Relaxed structures: NiO

In NiO, every Ni atom was replaced by Mg or Sn. Each began in the structure of NiO, and the atoms and the lattice relaxed within its symmetry.

NiO (R-3m), spin-polarized, relaxed in WC (SIESTA):
{"group": "R-3m", "cell": {"a": 2.932, "c": 7.09}, "sites": [["Ni", "3a", 0, 0, 0], ["O", "3b", 0, 0, 0.5]]}

SnO (Fm-3m), unstable to distortion according to a learned potential, relaxed in PBEsol (VASP):
{"group": "Fm-3m", "cell": {"a": 5.039}, "sites": [["O", "4b", 0, 0, 0.5], ["Sn", "4a", 0, 0, 0]]}

SnO (started in Fm-3m), unstable to distortion according to a learned potential, relaxed in r2SCAN (VASP):
{"group": "R-3m", "cell": {"a": 3.578, "c": 8.754}, "sites": [["O", "3b", 0, 0, 0.5], ["Sn", "3a", 0, 0, 0]]}

SnO (started in Fm-3m), unstable to distortion according to a learned potential, relaxed in WC (SIESTA):
{"group": "R-3m", "cell": {"a": 3.579, "c": 8.752}, "sites": [["O", "3b", 0, 0, 0.5], ["Sn", "3a", 0, 0, 0]]}

SnO (R-3m), held on the lattice of NiO, relaxed in PBEsol (VASP):
{"group": "R-3m", "cell": {"a": 2.923, "c": 7.09}, "sites": [["O", "3b", 0, 0, 0.5], ["Sn", "3a", 0, 0, 0]]}

SnO (R-3m), held on the lattice of NiO, relaxed in r2SCAN (VASP):
{"group": "R-3m", "cell": {"a": 2.947, "c": 7.188}, "sites": [["O", "3b", 0, 0, 0.5], ["Sn", "3a", 0, 0, 0]]}
